Relaxed structures: Ni3In2S2

A uniaxial stress strained Ni3In2S2 along [0001]. Positive strain is tensile. Indices refer to the conventional cell of the ordered crystal (R-3m). The atoms and the rest of the lattice relaxed, so that the only stress is the imposed one.

Ni3In2S2 (R-3m), -1.5% uniaxial strain along [0001], relaxed in PBE (VASP):
{"group": "R-3m", "cell": {"a": 5.455, "c": 13.437}, "sites": [["In", "3a", 0, 0, 0], ["In", "3b", 0, 0, 0.5], ["Ni", "9d", 0, 0.5, 0.5], ["S", "6c", 0, 0, 0.2772]]}

Ni3In2S2 (R-3m), +1.5% uniaxial strain along [0001], relaxed in PBE (VASP):
{"group": "R-3m", "cell": {"a": 5.413, "c": 13.846}, "sites": [["In", "3a", 0, 0, 0], ["In", "3b", 0, 0, 0.5], ["Ni", "9d", 0, 0.5, 0.5], ["S", "6c", 0, 0, 0.2756]]}

Ni3In2S2 (R-3m), +3% uniaxial strain along [0001], relaxed in PBE (VASP):
{"group": "R-3m", "cell": {"a": 5.396, "c": 14.051}, "sites": [["In", "3a", 0, 0, 0], ["In", "3b", 0, 0, 0.5], ["Ni", "9d", 0, 0.5, 0.5], ["S", "6c", 0, 0, 0.2747]]}

Ni3In2S2 (R-3m), +3% uniaxial strain along [0001], other dimensions held, relaxed in PBE (VASP):
{"group": "R-3m", "cell": {"a": 5.433, "c": 14.051}, "sites": [["In", "3a", 0, 0, 0], ["In", "3b", 0, 0, 0.5], ["Ni", "9d", 0, 0.5, 0.5], ["S", "6c", 0, 0, 0.274]]}
